Magnetic moments of Tm2V5Rh3 (Ibam)

The starting structure is that of Y2Ir3Si5 (Ibam), with Y replaced by Tm, Si replaced by V, and Ir replaced by Rh.

Method
VASP relaxed the atoms and the lattice in PBE, with PBE PAW potentials (V_pv, Rh_pv, Tm_3), a 520 eV cutoff, Gaussian smearing of 0.1 eV and 5×5×5 k-points along the computed cell's own vectors. The spins are collinear and spin–orbit coupling is left out, so no moment has an orbital part. An atom's moment is the part within a sphere round it, so the atoms' moments needn't add up to the cell's.

Computing times, on virtual CPUs of a shared Intel Xeon server
Method | k-points | Work | Runs | Total CPU time
PBE (VASP) | 5×5×5 | 1 cell of 20 atoms, relaxed | 5 | 14 h
A total includes any relaxation, mostly from another method's geometry, and further runs for band edges, spin states, other properties or references, whose cells and meshes can differ.

The 4f electrons of Tm are frozen in the core, as in Tm³⁺, so no computed moment includes theirs. By Hund's rules the free ion has 7 μB, from spin and orbit together, and a crystal's field can lower that. The PBE formation energy is against the pure elements, each relaxed by the same method, and has no fitted corrections. In a test on known compounds, such values lay typically 0.05 eV per atom from measured enthalpies, and over 0.18 in one case of ten. It doesn't show whether the crystal is stable against other compounds.

Structure
The crystal is orthorhombic, Ibam (No. 72), with a = 10.008 Å, b = 11.937 Å, c = 5.883 Å. These and the sites are of the conventional cell, and the computed one has 20 atoms.

Element | Site | Position | Spin moment in PBE, without the 4f electrons of Tm (μB)
V | 4b | 0, 1/2, 1/4 | 0.00
V | 8g | 0, 0.2464, 1/4 | 0.00
V | 8j | 0.1289, 0.1207, 0 | 0.00
Rh | 4a | 0, 0, 1/4 | 0.00
Rh | 8j | 0.3722, 0.1233, 0 | 0.00
Tm | 8j | 0.2519, 0.3721, 0 | 0.00

Results
Net spin moment of the 20-atom cell, without the 4f electrons of Tm: PBE gives 0.00 μB
Formation energy: PBE gives −0.197 eV/atom
Volume: PBE gives 17.57 Å³ per atom

In PBE the state given has no atom with a moment of 0.1 μB or more, and no gap or one of under 0.1 eV. Its spins started with sizes of 2.5 μB on V. The crystal was first relaxed from a start with parallel spins, and two other patterns of signs were then tried at that geometry. Both ended with much the same moments as the first. An order that wasn't tried may lie lower. The relaxation kept the symmetry of the atoms and their starting spins. Any distortions of under 0.02 Å were then averaged out.